Computed properties of Sr5S4Se (C2/m)

The starting structure is a calculated one from the Alexandria database (agm006090375).

How was it computed?
We optimised the atoms and lattice with plane-wave HSE06 in VASP, keeping the symmetry. We then ran TASK (VASP) on the result. For comparison we relaxed it with r2SCAN (VASP) and the machine-learned potential MACE-MPA-0.

Computing times, on virtual CPUs of a shared Intel Xeon server
Method | k-points | One run
HSE06 (VASP) | 3×3×3 | 8.7 min on 16 CPUs
r2SCAN (VASP) | 6×6×6 | 2.6 min on 12 CPUs
TASK (VASP) | 6×6×6 | 7 min on 2 CPUs
HSE03 (VASP) | 3×3×3 | 3.5 min on 16 CPUs
MACE-MPA-0 | n/a | under 1 s on 1 CPU
One run is the wall time to compute the 10-atom cell from scratch, at fixed geometry with those k-points, plus any analysis of its bands, orbitals and charges, which differs between methods. Semilocal runs correct the energies, forces and stresses of HSE06 (VASP) for a coarse k-mesh, and a single run's time leaves them out.

The formation energy's elemental references include the S8 molecule. TASK is a meta-GGA for band gaps, whose exchange depends strongly on the kinetic energy density, with LDA correlation. The HSE06 k-mesh is coarse, which can put its gap about 0.1 eV off.

Where are the atoms?
data_Sr5S4Se
_symmetry_space_group_name_H-M 'C2/m'
_symmetry_Int_Tables_number 12
_cell_length_a 14.275
_cell_length_b 4.302
_cell_length_c 10.546
_cell_angle_alpha 90
_cell_angle_beta 119.49
_cell_angle_gamma 90
loop_
_atom_site_label
_atom_site_fract_x
_atom_site_fract_y
_atom_site_fract_z
S1 0.2005 0 0.2981
S2 0.4006 0 0.0994
Se1 0 0 0.5
Sr1 0 0 0
Sr2 0.798 0 0.1955
Sr3 0.603 0 0.3964

What does the calculation predict?
Property | Method and value
Band gap (eV) | HSE06 gives 3.32, r2SCAN gives 2.79, TASK gives 3.86
Formation energy (eV/atom) | HSE06 gives −2.294, r2SCAN gives −2.445, MACE-MPA-0 gives −2.132
Volume per atom (Å³) | HSE06 gives 28.19, r2SCAN gives 28.30, MACE-MPA-0 gives 28.52
Bulk modulus (GPa) | MACE-MPA-0 gives 46
Harmonic-mean hole mass (m_e) | r2SCAN gives 0.55

In HSE06 the gap is indirect; the valence edge is mainly S p and Se p.

What is known of its stability?
At 0 K, MACE-MPA-0 finds no imaginary vibration in a supercell of 80 atoms.